Crystal record: Na3ReH6 (Fm-3m)

Na3ReH6 was modelled from K3ReH6 (Fm-3m) by replacing K by Cs, then replacing Cs by Na.

VASP relaxed the cell in r2SCAN, with PBE PAW potentials (H, Na_pv, Re), a 520 eV cutoff, Gaussian smearing of 0.1 eV. A copy was also relaxed with PBEsol (Quantum ESPRESSO) and the machine-learned potential PET-OMat-S.

Computing times, on virtual CPUs of a shared Intel Xeon server
Method | k-points | One run
r2SCAN (VASP) | 6×6×6 | not given
r2SCAN (GPAW) | 6×6×6 | 2.6 min on 2 CPUs
PBEsol (Quantum ESPRESSO) | 6×6×6 | not given
SCAN (VASP) | 6×6×6 | not given
SCAN+rVV10 (VASP) | 6×6×6 | not given
PET-OMat-S | n/a | under 1 s on 1 CPU
One run is the wall time to compute the 10-atom cell from scratch, at fixed geometry with those k-points, plus any analysis of its bands, orbitals and charges, which differs between methods.

A machine-learned potential finds that this structure, once disturbed, distorts and gains at least 33 meV per atom. r2SCAN tends to overstate a metal's moments. The density of states is a broadened average over interpolated bands, and can be 20% or more from the value at the Fermi level itself. The spins were started parallel, and another order may lie lower.

Formation energy (eV/atom): r2SCAN gives −0.092, PBEsol gives −0.021, PET-OMat-S gives −0.041
Spin moment per atom (μB): r2SCAN gives 0.20, PBEsol gives 0.20
Volume per atom (Å³): r2SCAN gives 11.51, PBEsol gives 11.56, PET-OMat-S gives 12.05
Bulk modulus (GPa): PET-OMat-S gives 40
Density of states at E_F (states/eV per atom): r2SCAN gives 0.41, PBEsol gives 0.44

It has no band gap in r2SCAN, and the states at the Fermi level are mainly Re d.

At 0 K, PET-OMat-S finds it unstable, with imaginary vibration at the zone centre (down to 251i cm⁻¹).

data_Na3ReH6
_symmetry_space_group_name_H-M 'Fm-3m'
_symmetry_Int_Tables_number 225
_cell_length_a 7.723
_cell_length_b 7.723
_cell_length_c 7.723
_cell_angle_alpha 90
_cell_angle_beta 90
_cell_angle_gamma 90
loop_
_atom_site_label
_atom_site_fract_x
_atom_site_fract_y
_atom_site_fract_z
H1 0 0 0.2729
Na1 0 0 0
Na2 0.25 0.25 0.25
Re1 0 0 0.5